Relaxed structures: Rh4Zn3Sb

One point defect at a time was put into Rh4Zn3Sb: Zn vacancy (next to 8 Rh, 1 Sb and 5 Zn); Zn-on-Sb antisite. The perfect cell has 32 atoms. Its lattice was held, and the atoms relaxed.

A neutral Zn vacancy (next to 8 Rh, 1 Sb and 5 Zn) in Rh4Zn3Sb (I4/mmm), 32-atom cell, relaxed in r2SCAN:
{"group": "I4mm", "cell": {"a": 6.114, "c": 24.168}, "sites": [["Rh", "8c", 0.2469, 0.2469, 0.1861], ["Rh", "8c", 0.2484, 0.2484, 0.5638], ["Rh", "8c", 0.2491, 0.2491, 0.9377], ["Rh", "8c", 0.2497, 0.2497, 0.8125], ["Sb", "2a", 0, 0, 0.0036], ["Sb", "2a", 0, 0, 0.5013], ["Sb", "4b", 0, 0.5, 0.2486], ["Zn", "2a", 0, 0, 0.2478], ["Zn", "2a", 0, 0, 0.3721], ["Zn", "2a", 0, 0, 0.6291], ["Zn", "2a", 0, 0, 0.747], ["Zn", "2a", 0, 0, 0.8722], ["Zn", "4b", 0, 0.5, 0.0009], ["Zn", "4b", 0, 0.5, 0.1221], ["Zn", "4b", 0, 0.5, 0.3779]]}

A neutral Zn vacancy (next to 8 Rh, 1 Sb and 5 Zn) in Rh4Zn3Sb (I4/mmm), 32-atom cell, relaxed in PBEsol:
{"group": "I4mm", "cell": {"a": 6.09, "c": 24.057}, "sites": [["Rh", "8c", 0.2462, 0.2462, 0.1858], ["Rh", "8c", 0.2487, 0.2487, 0.5639], ["Rh", "8c", 0.2492, 0.2492, 0.9376], ["Rh", "8c", 0.2496, 0.2496, 0.8125], ["Sb", "2a", 0, 0, 0.0035], ["Sb", "2a", 0, 0, 0.5014], ["Sb", "4b", 0, 0.5, 0.2485], ["Zn", "2a", 0, 0, 0.2481], ["Zn", "2a", 0, 0, 0.3722], ["Zn", "2a", 0, 0, 0.629], ["Zn", "2a", 0, 0, 0.7468], ["Zn", "2a", 0, 0, 0.8724], ["Zn", "4b", 0, 0.5, 0.001], ["Zn", "4b", 0, 0.5, 0.1223], ["Zn", "4b", 0, 0.5, 0.3778]]}

A neutral Zn vacancy (next to 8 Rh, 1 Sb and 5 Zn) in Rh4Zn3Sb (I4/mmm), 32-atom cell, relaxed in r2SCAN+SOC:
{"group": "I4mm", "cell": {"a": 6.115, "c": 24.168}, "sites": [["Rh", "8c", 0.2469, 0.2469, 0.1861], ["Rh", "8c", 0.2484, 0.2484, 0.5638], ["Rh", "8c", 0.2491, 0.2491, 0.9377], ["Rh", "8c", 0.2497, 0.2497, 0.8125], ["Sb", "2a", 0, 0, 0.0037], ["Sb", "2a", 0, 0, 0.5013], ["Sb", "4b", 0, 0.5, 0.2486], ["Zn", "2a", 0, 0, 0.2478], ["Zn", "2a", 0, 0, 0.3721], ["Zn", "2a", 0, 0, 0.6291], ["Zn", "2a", 0, 0, 0.747], ["Zn", "2a", 0, 0, 0.8722], ["Zn", "4b", 0, 0.5, 0.0009], ["Zn", "4b", 0, 0.5, 0.1221], ["Zn", "4b", 0, 0.5, 0.3779]]}

A neutral Zn-on-Sb antisite in Rh4Zn3Sb (I4/mmm), 32-atom cell, relaxed in r2SCAN:
{"group": "I4/mmm", "cell": {"a": 6.114, "c": 24.168}, "sites": [["Rh", "16m", 0.2492, 0.2492, 0.0624], ["Rh", "16m", 0.2495, 0.2495, 0.1868], ["Sb", "2b", 0, 0, 0.5], ["Sb", "4d", 0, 0.5, 0.25], ["Zn", "2a", 0, 0, 0], ["Zn", "4c", 0, 0.5, 0], ["Zn", "4e", 0, 0, 0.1243], ["Zn", "4e", 0, 0, 0.2501], ["Zn", "4e", 0, 0, 0.3738], ["Zn", "8g", 0, 0.5, 0.1207]]}

A neutral Zn-on-Sb antisite in Rh4Zn3Sb (I4/mmm), 32-atom cell, relaxed in PBEsol:
{"group": "I4/mmm", "cell": {"a": 6.09, "c": 24.057}, "sites": [["Rh", "16m", 0.249, 0.249, 0.0625], ["Rh", "16m", 0.2495, 0.2495, 0.1867], ["Sb", "2b", 0, 0, 0.5], ["Sb", "4d", 0, 0.5, 0.25], ["Zn", "2a", 0, 0, 0], ["Zn", "4c", 0, 0.5, 0], ["Zn", "4e", 0, 0, 0.1243], ["Zn", "4e", 0, 0, 0.2501], ["Zn", "4e", 0, 0, 0.3739], ["Zn", "8g", 0, 0.5, 0.1209]]}

A neutral Zn-on-Sb antisite in Rh4Zn3Sb (I4/mmm), 32-atom cell, relaxed in r2SCAN+SOC:
{"group": "I4/mmm", "cell": {"a": 6.115, "c": 24.168}, "sites": [["Rh", "16m", 0.2493, 0.2493, 0.0624], ["Rh", "16m", 0.2495, 0.2495, 0.1868], ["Sb", "2b", 0, 0, 0.5], ["Sb", "4d", 0, 0.5, 0.25], ["Zn", "2a", 0, 0, 0], ["Zn", "4c", 0, 0.5, 0], ["Zn", "4e", 0, 0, 0.1243], ["Zn", "4e", 0, 0, 0.2501], ["Zn", "4e", 0, 0, 0.3737], ["Zn", "8g", 0, 0.5, 0.1207]]}
